Relaxed structures: Ga4PAs3

Biaxial strain was applied to Ga4PAs3 in the (0001) plane. Positive strain is tensile. Indices refer to the conventional cell of the ordered crystal (R3m). On the cubic axes of the simpler crystal in which P and As aren't told apart, (0001) is of the type {111}. The atoms and the rest of the lattice relaxed, so that the only stress is the imposed one.

Ga4PAs3 (R3m), -0.5% biaxial strain in the (0001) plane, relaxed in PBE (VASP):
{"group": "R3m", "cell": {"a": 4.001, "c": 39.486}, "sites": [["As", "3a", 0, 0, 0.1876], ["As", "3a", 0, 0, 0.4364], ["As", "3a", 0, 0, 0.9388], ["Ga", "3a", 0, 0, 0.0018], ["Ga", "3a", 0, 0, 0.2505], ["Ga", "3a", 0, 0, 0.4993], ["Ga", "3a", 0, 0, 0.748], ["P", "3a", 0, 0, 0.6876]]}

Ga4PAs3 (R3m), +0.5% biaxial strain in the (0001) plane, relaxed in PBE (VASP):
{"group": "R3m", "cell": {"a": 4.041, "c": 39.32}, "sites": [["As", "3a", 0, 0, 0.0614], ["As", "3a", 0, 0, 0.5637], ["As", "3a", 0, 0, 0.8126], ["Ga", "3a", 0, 0, 0.2518], ["Ga", "3a", 0, 0, 0.5005], ["Ga", "3a", 0, 0, 0.7493], ["Ga", "3a", 0, 0, 0.9981], ["P", "3a", 0, 0, 0.3126]]}

Ga4PAs3 (R3m), +1% biaxial strain in the (0001) plane, relaxed in PBE (VASP):
{"group": "R3m", "cell": {"a": 4.061, "c": 39.241}, "sites": [["As", "3a", 0, 0, 0.0615], ["As", "3a", 0, 0, 0.5638], ["As", "3a", 0, 0, 0.8126], ["Ga", "3a", 0, 0, 0.2517], ["Ga", "3a", 0, 0, 0.5005], ["Ga", "3a", 0, 0, 0.7493], ["Ga", "3a", 0, 0, 0.998], ["P", "3a", 0, 0, 0.3126]]}

Ga4PAs3 (R3m), +1% biaxial strain in the (0001) plane, other dimensions held, relaxed in PBE (VASP):
{"group": "R3m", "cell": {"a": 4.061, "c": 39.402}, "sites": [["As", "3a", 0, 0, 0.0614], ["As", "3a", 0, 0, 0.5638], ["As", "3a", 0, 0, 0.8126], ["Ga", "3a", 0, 0, 0.2518], ["Ga", "3a", 0, 0, 0.5005], ["Ga", "3a", 0, 0, 0.7493], ["Ga", "3a", 0, 0, 0.9981], ["P", "3a", 0, 0, 0.3126]]}
